Orthorhombic SrAu2SnSe4 from first principles

The starting structure is a calculated one, made by putting other elements into a structure from the Materials Project or the Crystallography Open Database and relaxing it with the learned potential PET-OMat.

Method
We optimised the atoms and lattice with plane-wave PBEsol in GPAW, keeping the symmetry. We then ran the hybrid HSE06 (VASP) and OFR2 (VASP) on the result. For comparison we relaxed it with the machine-learned potential PET-OMat-S.

Computing times, on virtual CPUs of a shared AMD EPYC server
Method | k-points | One run
PBEsol (GPAW) | 5×5×5 | 2.2 min on 2 CPUs
OFR2 (VASP) | 5×5×5 | not given
r2SCAN (VASP) | 5×5×5 | not given
HSE06 (VASP) | 3×3×3 | not given
HSE12s (VASP) | 3×3×3 | not given
PET-OMat-S | n/a | under 1 s on 1 CPU
One run is the wall time to compute the 8-atom cell from scratch, at fixed geometry with those k-points, plus any analysis of its bands, orbitals and charges, which differs between methods.

OFR2 is an orbital-free form of r2SCAN, made for metals, which takes the density's Laplacian in place of the kinetic energy density. OFR2 typically makes a semiconductor's gap 1.0 eV too narrow.

Properties
Property | Method and value
Band gap (eV) | PBEsol gives 0.41, HSE06 gives 1.05, OFR2 gives 0.54
Formation energy (eV/atom) | PBEsol gives −0.620, PET-OMat-S gives −0.670
Volume per atom (Å³) | PBEsol gives 27.04, PET-OMat-S gives 29.64
Bulk modulus (GPa) | PET-OMat-S gives 22
Harmonic-mean hole mass (m_e) | PBEsol gives 0.44, OFR2 gives 0.49
Shear modulus (GPa) | PET-OMat-S gives 5
Debye temperature from elasticity (K) | PET-OMat-S gives 99
Highest TO phonon at Γ (cm⁻¹) | PBEsol gives 228, PET-OMat-S gives 221

In PBEsol the valence edge is mainly Au s, Au d and Se p. r2SCAN in the program VASP disagrees on the harmonic-mean hole mass, giving 0.70 m_e.

Stability
At 0 K, PBEsol finds no imaginary vibration at the zone centre, though PET-OMat-S finds it unstable, with imaginary vibration in a supercell of 64 atoms (down to 32i cm⁻¹).

Structure
Orthorhombic, I222 (No. 23), with a = 6.800 Å, b = 7.898 Å, c = 8.056 Å
Se 8k (0.212, 0.307, 0.184)
Sr 2a (0, 0, 0)
Sn 2d (0, 1/2, 0)
Au 4h (0, 0.186, 1/2)

Sr has 8 Se at 3.19 to 3.55 Å; Sn has 4 Se at 2.57 Å.